CrNiAl (Amm2)

The starting structure is that of NbNiAl (Amm2), with Nb replaced by Cr.

VASP relaxed the atoms and the lattice in PBE, with PBE PAW potentials (Al, Cr_pv, Ni_pv), a 520 eV cutoff, Gaussian smearing of 0.1 eV and 4×6×6 k-points along the computed cell's own vectors. The spins are collinear and spin–orbit coupling is left out, so no moment has an orbital part. An atom's moment is the part within a sphere round it, so the atoms' moments needn't add up to the cell's. In a test, such moments on V to Ni lay typically 0.2 to 0.4 μB from measured ordered moments. In a test, a search of spin orders like the one below ended with antiparallel spins for three in four known antiferromagnets, and with parallel ones for seven in eight ferromagnets.

Computing times, on virtual CPUs of a shared Intel Xeon server
Method | k-points | Work | Runs | Total CPU time
PBE (VASP) | 4×6×6 | 1 cell of 12 atoms, relaxed | 12 | 13 h
A total includes any relaxation, mostly from another method's geometry, and further runs for band edges, spin states, other properties or references, whose cells and meshes can differ.

The PBE formation energy is against the pure elements, each relaxed by the same method, and has no fitted corrections. In a test on known compounds, such values lay typically 0.05 eV per atom from measured enthalpies, and over 0.18 in one case of ten. It doesn't show whether the crystal is stable against other compounds.

The crystal is orthorhombic, Amm2 (No. 38), with a = 7.864 Å, b = 4.935 Å, c = 8.144 Å. These and the sites are of the conventional cell, and the computed one has 12 atoms.

Element | Site | Position | Spin moment in PBE (μB)
Al | 4c | 0.2340, 0, 0.9875 | −0.01
Al | 4e | 1/2, 0.2548, 0.0995 | 0.02
Cr | 4c | 0.3002, 0, 0.3404 | −2.85
Cr | 4c | 0.1810, 0, 0.6567 | 2.87
Ni | 2b | 1/2, 0, 0.8449 | −0.04
Ni | 4d | 0, 0.2374, 0.4096 | 0.14
Ni | 2a | 0, 0, 0.1675 | 0.10

Net spin moment of the 12-atom cell: PBE gives 0.37 μB
Formation energy: PBE gives −0.115 eV/atom
Volume: PBE gives 13.17 Å³ per atom

In PBE the state given has antiparallel spins that don't cancel, and no gap or one of under 0.1 eV. Its spins started with sizes of 3 μB on Cr and 1.5 μB on Ni. The crystal was first relaxed from a start with parallel spins, and two other patterns of signs were then tried at that geometry. The lower lay 77 meV per atom of Cr or Ni below the first state, so it was relaxed in its turn and is the one given. The first had no atom with a moment of 0.1 μB or more, with a net moment of 0.00 μB for this cell. An order that wasn't tried may lie lower. The relaxation kept the symmetry of the atoms and their starting spins. Any distortions of under 0.02 Å were then averaged out.